Relaxed structures: MgSc4Zr

In MgSc4Zr, a fraction x of the Mg atoms was replaced by Cd. Every composition used one cell of 12 atoms with 2 of these sites, and the atoms and the lattice relaxed.

MgSc4Zr (P4/mmm), relaxed in HISS (our DFT code):
{"group": "P4/mmm", "cell": {"a": 3.237, "c": 14.04}, "sites": [["Mg", "1a", 0, 0, 0], ["Sc", "2g", 0, 0, 0.3365], ["Sc", "2h", 0.5, 0.5, 0.1608], ["Zr", "1d", 0.5, 0.5, 0.5]]}

MgSc4Zr (P4/mmm), relaxed in vdW-DF2 (SIESTA):
{"group": "P4/mmm", "cell": {"a": 3.255, "c": 13.823}, "sites": [["Mg", "1a", 0, 0, 0], ["Sc", "2g", 0, 0, 0.3351], ["Sc", "2h", 0.5, 0.5, 0.1642], ["Zr", "1d", 0.5, 0.5, 0.5]]}

MgCdSc8Zr2 (I4/mmm), relaxed in PBEsol (our DFT code):
{"group": "I4/mmm", "cell": {"a": 4.506, "c": 26.794}, "sites": [["Cd", "2a", 0, 0, 0], ["Mg", "2b", 0, 0, 0.5], ["Sc", "4e", 0, 0, 0.1684], ["Sc", "4e", 0, 0, 0.3326], ["Sc", "8g", 0, 0.5, 0.08], ["Zr", "4d", 0, 0.5, 0.25]]}

MgCdSc8Zr2 (I4/mmm), relaxed in HSE06 (our DFT code):
{"group": "I4/mmm", "cell": {"a": 4.58, "c": 27.396}, "sites": [["Cd", "2a", 0, 0, 0], ["Mg", "2b", 0, 0, 0.5], ["Sc", "4e", 0, 0, 0.1682], ["Sc", "4e", 0, 0, 0.3327], ["Sc", "8g", 0, 0.5, 0.0781], ["Zr", "4d", 0, 0.5, 0.25]]}

MgCdSc8Zr2 (I4/mmm), relaxed in HISS (our DFT code):
{"group": "I4/mmm", "cell": {"a": 4.581, "c": 27.647}, "sites": [["Cd", "2a", 0, 0, 0], ["Mg", "2b", 0, 0, 0.5], ["Sc", "4e", 0, 0, 0.1678], ["Sc", "4e", 0, 0, 0.3331], ["Sc", "8g", 0, 0.5, 0.0771], ["Zr", "4d", 0, 0.5, 0.25]]}

MgCdSc8Zr2 (I4/mmm), relaxed in vdW-DF2 (SIESTA):
{"group": "I4/mmm", "cell": {"a": 4.598, "c": 27.566}, "sites": [["Cd", "2a", 0, 0, 0], ["Mg", "2b", 0, 0, 0.5], ["Sc", "4e", 0, 0, 0.1675], ["Sc", "4e", 0, 0, 0.3333], ["Sc", "8g", 0, 0.5, 0.0811], ["Zr", "4d", 0, 0.5, 0.25]]}

CdSc4Zr (P4/mmm), relaxed in r2SCAN (our DFT code):
{"group": "P4/mmm", "cell": {"a": 3.238, "c": 13.488}, "sites": [["Cd", "1a", 0, 0, 0], ["Sc", "2g", 0, 0, 0.3337], ["Sc", "2h", 0.5, 0.5, 0.1536], ["Zr", "1d", 0.5, 0.5, 0.5]]}

CdSc4Zr (P4/mmm), relaxed in PBEsol (our DFT code):
{"group": "P4/mmm", "cell": {"a": 3.187, "c": 13.286}, "sites": [["Cd", "1a", 0, 0, 0], ["Sc", "2g", 0, 0, 0.3344], ["Sc", "2h", 0.5, 0.5, 0.1559], ["Zr", "1d", 0.5, 0.5, 0.5]]}

CdSc4Zr (P4/mmm), relaxed in HSE06 (our DFT code):
{"group": "P4/mmm", "cell": {"a": 3.241, "c": 13.61}, "sites": [["Cd", "1a", 0, 0, 0], ["Sc", "2g", 0, 0, 0.3344], ["Sc", "2h", 0.5, 0.5, 0.1531], ["Zr", "1d", 0.5, 0.5, 0.5]]}

CdSc4Zr (P4/mmm), relaxed in HISS (our DFT code):
{"group": "P4/mmm", "cell": {"a": 3.236, "c": 13.777}, "sites": [["Cd", "1a", 0, 0, 0], ["Sc", "2g", 0, 0, 0.3336], ["Sc", "2h", 0.5, 0.5, 0.1512], ["Zr", "1d", 0.5, 0.5, 0.5]]}

CdSc4Zr (P4/mmm), relaxed in vdW-DF2 (SIESTA):
{"group": "P4/mmm", "cell": {"a": 3.27, "c": 13.64}, "sites": [["Cd", "1a", 0, 0, 0], ["Sc", "2g", 0, 0, 0.3335], ["Sc", "2h", 0.5, 0.5, 0.1602], ["Zr", "1d", 0.5, 0.5, 0.5]]}
